Relaxed structures: TaAs

Biaxial strain was applied to TaAs in the (001) plane. Positive strain is tensile. The atoms and the rest of the lattice relaxed, so that the only stress is the imposed one.

TaAs (I41md), -0.8% biaxial strain in the (001) plane, relaxed in PBEsol (VASP):
{"group": "I4_1md", "cell": {"a": 3.405, "c": 11.703}, "sites": [["As", "4a", 0, 0, 0.9172], ["Ta", "4a", 0, 0, 0.5002]]}

TaAs (I41md), +0.8% biaxial strain in the (001) plane, relaxed in PBEsol (VASP):
{"group": "I4_1md", "cell": {"a": 3.46, "c": 11.502}, "sites": [["As", "4a", 0, 0, 0.9181], ["Ta", "4a", 0, 0, 0.4993]]}

TaAs (I41md), +1.6% biaxial strain in the (001) plane, relaxed in PBEsol (VASP):
{"group": "I4_1md", "cell": {"a": 3.487, "c": 11.423}, "sites": [["As", "4a", 0, 0, 0.9185], ["Ta", "4a", 0, 0, 0.499]]}

TaAs (I41md), +1.6% biaxial strain in the (001) plane, relaxed in PBE (Quantum ESPRESSO):
{"group": "I4_1md", "cell": {"a": 3.521, "c": 11.565}, "sites": [["As", "4a", 0, 0, 0.9183], ["Ta", "4a", 0, 0, 0.4991]]}

TaAs (I41md), +1.6% biaxial strain in the (001) plane, relaxed in r2SCAN (VASP):
{"group": "I4_1md", "cell": {"a": 3.499, "c": 11.551}, "sites": [["As", "4a", 0, 0, 0.918], ["Ta", "4a", 0, 0, 0.4994]]}

TaAs (I41md), +1.6% biaxial strain in the (001) plane, relaxed in rev-vdW-DF2 (CP2K):
{"group": "I4_1md", "cell": {"a": 3.515, "c": 11.527}, "sites": [["As", "4a", 0, 0, 0.9183], ["Ta", "4a", 0, 0, 0.4991]]}

TaAs (I41md), +1.6% biaxial strain in the (001) plane, other dimensions held, relaxed in PBEsol (VASP):
{"group": "I4_1md", "cell": {"a": 3.487, "c": 11.602}, "sites": [["As", "4a", 0, 0, 0.918], ["Ta", "4a", 0, 0, 0.4994]]}
